HfTi2Fe (P4/mmm)

The starting structure is that of CoFe (Pm-3m), with Co replaced by Ti and half of the Fe replaced by Hf in one ordered arrangement.

Structure relaxed by LDA in the program VASP. Relaxed separately: the machine-learned potential PET-OMat-S.

Computing times, on virtual CPUs of a shared server
Method | k-points | One run
LDA (VASP) | 13×13×6 | 56 s on 1 CPU
PET-OMat-S | n/a | under 1 s on 1 CPU
One run is the wall time to compute the 4-atom cell from scratch, at fixed geometry with those k-points, plus any analysis of its bands, orbitals and charges, which differs between methods.

The density of states is a broadened average over interpolated bands, and can be 20% or more from the value at the Fermi level itself. The properties listed below are for a state with no moment on Fe. The Fermi velocity is from interpolated bands, which at times puts it 10 to 20% too low.

The crystal is tetragonal (P4/mmm). Its primitive cell in POSCAR format:
HfTi2Fe
1.0
2.9555 0 0
0 2.9555 0
0 0 6.8645
Ti Fe Hf
2 1 1
Direct
0.5 0.5 0.2056
0.5 0.5 0.7944
0 0 0
0 0 0.5

Property | Method and value
Formation energy (eV/atom) | LDA gives −0.220, PET-OMat-S gives −0.134
Volume per atom (Å³) | LDA gives 14.99, PET-OMat-S gives 16.17
Bulk modulus (GPa) | LDA gives 151, PET-OMat-S gives 122
Density of states at E_F (states/eV per atom) | LDA gives 1.07
Shear modulus (GPa) | LDA gives 59, PET-OMat-S gives 46
Debye temperature from elasticity (K) | LDA gives 343, PET-OMat-S gives 308
Highest phonon at Γ (cm⁻¹) | LDA gives 287, PET-OMat-S gives 284
Mean Fermi velocity (10⁵ m/s) | LDA gives 3.0

It has no band gap in LDA, and the states at the Fermi level are mainly Ti d and Fe d.

At 0 K, LDA finds no imaginary vibration at the zone centre.